Relaxed structures: ZnSnO3

In ZnSnO3, a fraction x of the Zn atoms was replaced by Mg. Every composition used one cell of 10 atoms with 2 of these sites, and the atoms and the lattice relaxed.

ZnSnO3 (R32), relaxed in r2SCAN+D3(BJ) (VASP):
{"group": "R32", "cell": {"a": 5.259, "c": 14.19}, "sites": [["O", "9d", 0, 0.706, 0], ["O", "9e", 0, 0.3086, 0.5], ["Sn", "6c", 0, 0, 0.1035], ["Zn", "6c", 0, 0, 0.3883]]}

MgZnSn2O6 (R3), relaxed in PBE (VASP):
{"group": "R3", "cell": {"a": 5.328, "c": 14.397}, "sites": [["Mg", "3a", 0, 0, 0.603], ["O", "9b", 0.0274, 0.3568, 0.1702], ["O", "9b", 0.0423, 0.6746, 0.6682], ["Sn", "3a", 0, 0, 0.1041], ["Sn", "3a", 0, 0, 0.8979], ["Zn", "3a", 0, 0, 0.3796]]}

MgZnSn2O6 (R3), relaxed in r2SCAN+D3(BJ) (VASP):
{"group": "R3", "cell": {"a": 5.243, "c": 14.164}, "sites": [["Mg", "3a", 0, 0, 0.6031], ["O", "9b", 0.0281, 0.358, 0.1696], ["O", "9b", 0.0414, 0.6741, 0.668], ["Sn", "3a", 0, 0, 0.1038], ["Sn", "3a", 0, 0, 0.8978], ["Zn", "3a", 0, 0, 0.3826]]}

MgZnSn2O6 (R3), relaxed in LDA (SIESTA):
{"group": "R3", "cell": {"a": 5.252, "c": 14.061}, "sites": [["Mg", "3a", 0, 0, 0.3939], ["O", "9b", 0.0019, 0.2997, 0.4982], ["O", "9b", 0.0039, 0.7055, 0.9988], ["Sn", "3a", 0, 0, 0.1038], ["Sn", "3a", 0, 0, 0.8951], ["Zn", "3a", 0, 0, 0.6163]]}

MgSnO3 (R32), relaxed in r2SCAN+D3(BJ) (VASP):
{"group": "R32", "cell": {"a": 5.223, "c": 14.139}, "sites": [["Mg", "6c", 0, 0, 0.3936], ["O", "9d", 0, 0.7024, 0], ["O", "9e", 0, 0.3035, 0.5], ["Sn", "6c", 0, 0, 0.1022]]}

MgSnO3 (R32), relaxed in LDA (SIESTA):
{"group": "R32", "cell": {"a": 5.248, "c": 14.085}, "sites": [["Mg", "6c", 0, 0, 0.3919], ["O", "9d", 0, 0.7029, 0], ["O", "9e", 0, 0.2978, 0.5], ["Sn", "6c", 0, 0, 0.1034]]}
